Relaxed structures: HfO2

One point defect at a time was put into HfO2: O vacancy (4-fold site); Hf vacancy. The perfect cell has 24 atoms. Its lattice was held, and the atoms relaxed.

A neutral Hf vacancy in HfO2 (P21/c), 24-atom cell, relaxed in PBEsol (VASP):
23
Lattice="4.2014 0 5.1693 -5.0776 5.1566 0.0028 -5.0776 -5.1566 0.0028" pbc="T T T"
O -7.746 -1.262 0.092
O -7.367 1.341 0.072
O -2.172 1.247 0.223
O -0.543 -0.874 0.906
O -5.541 -0.753 0.885
O -4.854 -3.271 1.124
Hf -8.898 0.114 1.116
Hf -3.827 0.327 1.072
Hf -1.573 2.784 1.49
Hf -1.819 -2.376 1.598
O -5.049 1.766 1.813
O -3.143 -1.041 2.461
O -2.657 -4.041 2.573
O -3.369 3.855 2.576
O -2.667 1.37 2.733
O -1.066 3.48 3.36
O -1.025 -1.833 3.524
Hf -4.324 2.368 3.742
Hf -2.148 -0.198 4.102
Hf 2.83 -0.192 4.1
O -0.302 0.633 4.277
O -5.461 0.701 4.306
O 1.364 -1.346 5.121
